Computed properties of Co3Sn2Te2 (R-3m)

This crystal was derived from Co3Sn2S2 (R-3m) by replacing S by Te.

Method
The geometry is from PBEsol (VASP, 450 eV cutoff) under symmetry constraints. Single-point runs followed with r2SCAN (GPAW). Values from the machine-learned potential SevenNet-0 follow a separate relaxation.

Computing times, on virtual CPUs of a shared server
Method | k-points | One run
PBEsol (VASP) | 9×9×9 | not given
r2SCAN (GPAW) | 9×9×9 | 7.5 min on 8 CPUs
SevenNet-0 | n/a | under 1 s on 1 CPU
One run is the wall time to compute the 7-atom cell from scratch, at fixed geometry with those k-points, plus any analysis of its bands, orbitals and charges, which differs between methods.

A machine-learned potential finds that this structure, once disturbed, distorts and gains at least 9 meV per atom. The density of states is a broadened average over interpolated bands, and can be 20% or more from the value at the Fermi level itself. The properties listed below are for a state with no moment on Co.

Structure
The crystal is trigonal, R-3m (No. 166, hexagonal axes), with a = 5.430 Å, c = 14.722 Å. Its sites are Te 6c (0, 0, 0.2914); Co 9d (0, 1/2, 1/2); Sn 3b (0, 0, 1/2), 3a (0, 0, 0).

Properties
Property | Method and value
Formation energy (eV/atom) | PBEsol gives −0.018, SevenNet-0 gives −0.116
Volume per atom (Å³) | PBEsol gives 17.90, SevenNet-0 gives 18.73
Bulk modulus (GPa) | SevenNet-0 gives 117
Density of states at E_F (states/eV per atom) | PBEsol gives 0.78, r2SCAN gives 0.68

It has no band gap in PBEsol, and the states at the Fermi level are mainly Co d. All-electron PBE in the program FLEUR has no result, as it didn't converge within the allowed steps.

Stability
At 0 K, SevenNet-0 finds no imaginary vibration in a supercell of 56 atoms.